Relaxed structures: LiCuZr4S8

One point defect at a time was put into LiCuZr4S8: S vacancy (next to 1 Li and 3 Zr); Cu-on-S antisite (next to 1 Li and 3 Zr); S vacancy (next to 1 Cu and 3 Zr). The perfect cell has 28 atoms. Its lattice was held, and the atoms relaxed.

LiCuZr4S8 (I-4m2), relaxed in PBE:
{"group": "I-4m2", "cell": {"a": 7.434, "c": 10.513}, "sites": [["Cu", "2c", 0, 0.5, 0.25], ["Li", "2a", 0, 0, 0], ["S", "8i", 0, 0.2465, 0.3771], ["S", "8i", 0, 0.2601, 0.8699], ["Zr", "8i", 0, 0.2481, 0.6242]]}

A neutral S vacancy (next to 1 Li and 3 Zr) in LiCuZr4S8 (I-4m2), 28-atom cell, relaxed in PBE:
27
Lattice="6.0695 2.1459 -3.7168 0 6.4377 3.7168 6.0695 -4.2918 7.4336" pbc="T T T"
S 5.246 1.167 -1.812
S 2.291 0.122 -0.003
Zr 3.744 2.285 -0.001
S 5.304 4.377 0.024
S 8.345 -0.999 1.782
S 5.255 1.045 1.752
S 2.258 3.3 1.889
Zr 3.79 5.439 1.896
S 2.161 -0.003 3.527
Zr 6.699 6.416 3.625
S 5.214 -2.105 3.7
Cu 7.506 -1.873 3.742
S 8.574 2.028 3.728
Cu 1.506 2.15 3.7
S 5.295 4.301 3.696
Li 0.576 4.826 3.726
Li 6.155 2.018 3.783
Zr 3.549 -0.964 5.24
Zr 3.772 5.381 5.418
S 8.326 -0.909 5.638
S 2.276 3.222 5.577
S 5.3 0.87 5.733
Zr 9.706 1.228 5.945
Zr 3.784 2.163 7.429
Zr 7.109 0.31 7.535
S 8.337 2.429 7.583
S 5.277 1.04 9.218

A neutral Cu-on-S antisite (next to 1 Li and 3 Zr) in LiCuZr4S8 (I-4m2), 28-atom cell, relaxed in PBE:
28
Lattice="6.0695 2.1459 -3.7168 0 6.4377 3.7168 6.0695 -4.2918 7.4336" pbc="T T T"
S 5.252 1.156 -1.823
S 2.286 0.107 -0.007
Zr 6.762 0.059 -0.027
Zr 3.75 2.241 -0.017
S 5.282 4.373 -0.001
Zr 3.765 -1.001 1.808
S 8.337 -0.992 1.816
S 5.247 1.103 1.772
S 2.247 3.3 1.857
Zr 3.766 5.453 1.864
S 5.241 -2.087 3.712
Cu 7.543 -2.039 3.707
S 2.262 0.011 3.701
Cu 1.525 2.152 3.732
Li 6.075 2.172 3.741
S 8.453 2.175 3.717
S 5.261 4.417 3.708
Li 0.583 4.776 3.709
Zr 3.723 -1.016 5.494
S 8.322 -0.971 5.596
S 2.26 3.298 5.595
S 5.262 1.047 5.671
Zr 9.796 1.153 5.687
Zr 3.784 2.199 7.449
Cu 5.36 -2.239 7.46
Zr 6.904 0.131 7.458
S 8.325 2.236 7.452
S 5.261 1.118 9.237

A neutral S vacancy (next to 1 Cu and 3 Zr) in LiCuZr4S8 (I-4m2), 28-atom cell, relaxed in PBE:
27
Lattice="6.0695 2.1459 -3.7168 0 6.4377 3.7168 6.0695 -4.2918 7.4336" pbc="T T T"
Zr 3.747 2.212 -0.038
S 5.309 4.239 0.021
S 5.256 0.958 1.703
Zr 3.713 5.344 1.715
S 8.326 -0.876 1.759
S 2.318 3.181 1.852
S 5.28 7.463 1.909
S 5.258 4.077 3.506
Cu 7.483 -1.994 3.636
Zr 6.543 6.155 3.62
S 5.143 -2.001 3.708
Li 6.154 1.845 3.681
S 8.493 2.154 3.725
Li 0.021 6.411 3.735
S 2.351 6.427 3.703
Cu 1.364 2.699 3.786
Zr 3.942 5.235 5.212
S 8.322 -1.02 5.568
S 5.264 1.012 5.702
S 2.33 3.271 5.694
Zr 9.817 1.073 5.761
Zr 4.047 -1.193 5.92
S 8.286 2.271 7.409
Zr 6.995 0.076 7.489
Zr 3.85 2.138 7.521
S 5.426 -2.078 7.66
S 5.303 1.043 9.262
